Relaxed structures: WMoS4

In a sheet of WMoS4, every S atom was replaced by Se or Te. Each began in the structure of WMoS4, and the atoms and the in-plane lattice relaxed within its symmetry.

A sheet of WMoSe4, held on the lattice of WMoS4, relaxed in PBEsol (GPAW):
6
Lattice="5.4451 0 0 0 3.1436 0 0 0 16.1393" pbc="T T F"
Se 3.624 0 6.351
Se 0.91 1.572 6.352
Mo 1.81 0 8.07
W 4.539 1.572 8.07
Se 3.624 0 9.788
Se 0.91 1.572 9.787
